Relaxed structures: Li3Bi

A uniaxial stress strained Li3Bi along [0001]. Positive strain is tensile. The atoms and the rest of the lattice relaxed, so that the only stress is the imposed one.

Li3Bi (P63/mmc), -0.8% uniaxial strain along [0001], relaxed in PBE (VASP):
{"group": "P6_3/mmc", "cell": {"a": 4.79, "c": 8.442}, "sites": [["Bi", "2c", "1/3", "2/3", 0.25], ["Li", "2b", 0, 0, 0.25], ["Li", "4f", "1/3", "2/3", 0.5877]]}

Li3Bi (P63/mmc), -1.6% uniaxial strain along [0001], relaxed in PBE (VASP):
{"group": "P6_3/mmc", "cell": {"a": 4.79, "c": 8.374}, "sites": [["Bi", "2c", "1/3", "2/3", 0.25], ["Li", "2b", 0, 0, 0.25], ["Li", "4f", "1/3", "2/3", 0.5877]]}

Li3Bi (P63/mmc), -2.4% uniaxial strain along [0001], relaxed in PBE (VASP):
{"group": "P6_3/mmc", "cell": {"a": 4.791, "c": 8.306}, "sites": [["Bi", "2c", "1/3", "2/3", 0.25], ["Li", "2b", 0, 0, 0.25], ["Li", "4f", "1/3", "2/3", 0.5878]]}

Li3Bi (P63/mmc), -2.4% uniaxial strain along [0001], other dimensions held, relaxed in PBE (VASP):
{"group": "P6_3/mmc", "cell": {"a": 4.789, "c": 8.306}, "sites": [["Bi", "2c", "1/3", "2/3", 0.25], ["Li", "2b", 0, 0, 0.25], ["Li", "4f", "1/3", "2/3", 0.5878]]}
